Crystal record: BaFeZnAs2 (Pnma)

The starting structure is that of BaZn2As2 (Pnma), with the Zn on one of its sites replaced by Fe.

Method
VASP relaxed the atoms and the lattice in PBE, with PBE PAW potentials (Fe_pv, Zn, As, Ba_sv_GW), a 520 eV cutoff, Gaussian smearing of 0.1 eV and 3×6×3 k-points along the computed cell's own vectors. The spins are collinear and spin–orbit coupling is left out, so no moment has an orbital part. An atom's moment is the part within a sphere round it, so the atoms' moments needn't add up to the cell's. In a test, such moments on V to Ni lay typically 0.2 to 0.4 μB from measured ordered moments. In a test, a search of spin orders like the one below ended with antiparallel spins for three in four known antiferromagnets, and with parallel ones for seven in eight ferromagnets.

Computing times, on virtual CPUs of a shared server
Method | k-points | Work | Runs | Total CPU time
PBE (VASP) | 3×6×3 | 1 cell of 20 atoms, relaxed | 11 | 9.6 h
A total includes any relaxation, mostly from another method's geometry, and further runs for band edges, spin states, other properties or references, whose cells and meshes can differ.

The PBE formation energy is against the pure elements, each relaxed by the same method, and has no fitted corrections. In a test on known compounds, such values lay typically 0.05 eV per atom from measured enthalpies, and over 0.18 in one case of ten. It doesn't show whether the crystal is stable against other compounds.

Structure
The crystal is orthorhombic (Pnma). Its 20-atom cell in JSON:
{"lattice_angstrom": [[10.1685, 0.0, 0.0], [0.0, 4.1821, 0.0], [0.0, 0.0, 10.5924]], "species": ["Fe", "Fe", "Fe", "Fe", "Zn", "Zn", "Zn", "Zn", "As", "As", "As", "As", "As", "As", "As", "As", "Ba", "Ba", "Ba", "Ba"], "fractional": [[0.9679, 0.75, 0.0939], [0.0321, 0.25, 0.9061], [0.4679, 0.75, 0.4061], [0.5321, 0.25, 0.5939], [0.4071, 0.75, 0.95], [0.5929, 0.25, 0.05], [0.0929, 0.25, 0.45], [0.9071, 0.75, 0.55], [0.6428, 0.75, 0.5508], [0.3572, 0.25, 0.4492], [0.8572, 0.25, 0.0508], [0.1428, 0.75, 0.9492], [0.5183, 0.75, 0.1744], [0.4817, 0.25, 0.8256], [0.0183, 0.75, 0.3256], [0.9817, 0.25, 0.6744], [0.7471, 0.25, 0.3294], [0.2529, 0.75, 0.6706], [0.2471, 0.25, 0.1706], [0.7529, 0.75, 0.8294]]}

Spin moments in μB, in the same order of atoms:
PBE: 2.40 −2.40 −2.40 2.40 0.01 −0.01 0.01 −0.01 0.00 0.00 0.00 0.00 0.00 0.00 0.00 0.00 0.00 0.00 0.00 0.00

Results
Property | Method and value
Net spin moment of the 20-atom cell | PBE gives 0.00 μB
Formation energy | PBE gives −0.529 eV/atom
Volume | PBE gives 22.52 Å³ per atom

In PBE the state given has antiparallel spins that cancel, and no gap or one of under 0.1 eV. Its spins started with sizes of 3 μB on Fe. The crystal was first relaxed from a start with parallel spins, and two other patterns of signs were then tried at that geometry. The lower lay 100 meV per atom of Fe below the first state, so it was relaxed in its turn and is the one given. The first had parallel spins, with a net moment of 11.39 μB for this cell. An order that wasn't tried may lie lower. The relaxation kept the symmetry of the atoms and their starting spins. Any distortions of under 0.02 Å were then averaged out.